Relaxed structures: CaF2

In CaF2, one Ca atom in 16 was replaced by Mg, Cu or Bi. All runs used one cell of 48 atoms, in which the atoms and the lattice relaxed.

Mg substituting for Ca in CaF2 (Fm-3m), 1 in 16, relaxed in r2SCAN:
{"group": "Im-3m", "cell": {"a": 10.819}, "sites": [["Ca", "6b", 0, 0, 0.5], ["Ca", "24h", 0, 0.2479, 0.2479], ["F", "16f", 0.1189, 0.1189, 0.1189], ["F", "48k", 0.1254, 0.1254, 0.374], ["Mg", "2a", 0, 0, 0]]}

Mg substituting for Ca in CaF2 (Fm-3m), 1 in 16, relaxed in PBEsol:
{"group": "Im-3m", "cell": {"a": 10.785}, "sites": [["Ca", "6b", 0, 0, 0.5], ["Ca", "24h", 0, 0.2479, 0.2479], ["F", "16f", 0.1192, 0.1192, 0.1192], ["F", "48k", 0.1253, 0.1253, 0.374], ["Mg", "2a", 0, 0, 0]]}

Mg substituting for Ca in CaF2 (Fm-3m), 1 in 16, relaxed in r2SCAN+D4:
{"group": "Im-3m", "cell": {"a": 10.798}, "sites": [["Ca", "6b", 0, 0, 0.5], ["Ca", "24h", 0, 0.2479, 0.2479], ["F", "16f", 0.1189, 0.1189, 0.1189], ["F", "48k", 0.1254, 0.1254, 0.374], ["Mg", "2a", 0, 0, 0]]}

Mg substituting for Ca in CaF2 (Fm-3m), 1 in 16, relaxed in HSE06:
{"group": "Im-3m", "cell": {"a": 10.874}, "sites": [["Ca", "6b", 0, 0, 0.5], ["Ca", "24h", 0, 0.2478, 0.2478], ["F", "16f", 0.1189, 0.1189, 0.1189], ["F", "48k", 0.1253, 0.1253, 0.3739], ["Mg", "2a", 0, 0, 0]]}

Cu substituting for Ca in CaF2 (Fm-3m), 1 in 16, spin-polarized, relaxed in r2SCAN:
{"group": "Im-3m", "cell": {"a": 10.824}, "sites": [["Ca", "6b", 0, 0, 0.5], ["Ca", "24h", 0, 0.248, 0.248], ["Cu", "2a", 0, 0, 0], ["F", "16f", 0.1197, 0.1197, 0.1197], ["F", "48k", 0.1254, 0.1254, 0.3741]]}

Cu substituting for Ca in CaF2 (Fm-3m), 1 in 16, spin-polarized, relaxed in PBEsol:
{"group": "Im-3m", "cell": {"a": 10.789}, "sites": [["Ca", "6b", 0, 0, 0.5], ["Ca", "24h", 0, 0.2481, 0.2481], ["Cu", "2a", 0, 0, 0], ["F", "16f", 0.12, 0.12, 0.12], ["F", "48k", 0.1254, 0.1254, 0.3741]]}

Cu substituting for Ca in CaF2 (Fm-3m), 1 in 16, spin-polarized, relaxed in r2SCAN+D4:
{"group": "Im-3m", "cell": {"a": 10.802}, "sites": [["Ca", "6b", 0, 0, 0.5], ["Ca", "24h", 0, 0.248, 0.248], ["Cu", "2a", 0, 0, 0], ["F", "16f", 0.1198, 0.1198, 0.1198], ["F", "48k", 0.1254, 0.1254, 0.3741]]}

Bi substituting for Ca in CaF2 (Fm-3m), 1 in 16, spin-polarized, relaxed in r2SCAN:
{"group": "Im-3m", "cell": {"a": 10.955}, "sites": [["Bi", "2a", 0, 0, 0], ["Ca", "6b", 0, 0, 0.5], ["Ca", "24h", 0, 0.2526, 0.2526], ["F", "16f", 0.1323, 0.1323, 0.1323], ["F", "48k", 0.1238, 0.3754, 0.3754]]}

Bi substituting for Ca in CaF2 (Fm-3m), 1 in 16, spin-polarized, relaxed in PBEsol:
{"group": "Im-3m", "cell": {"a": 10.917}, "sites": [["Bi", "2a", 0, 0, 0], ["Ca", "6b", 0, 0, 0.5], ["Ca", "24h", 0, 0.2526, 0.2526], ["F", "16f", 0.1321, 0.1321, 0.1321], ["F", "48k", 0.1238, 0.3754, 0.3754]]}

Bi substituting for Ca in CaF2 (Fm-3m), 1 in 16, spin-polarized, relaxed in r2SCAN+D4:
{"group": "Im-3m", "cell": {"a": 10.933}, "sites": [["Bi", "2a", 0, 0, 0], ["Ca", "6b", 0, 0, 0.5], ["Ca", "24h", 0, 0.2526, 0.2526], ["F", "16f", 0.1324, 0.1324, 0.1324], ["F", "48k", 0.1238, 0.3754, 0.3754]]}
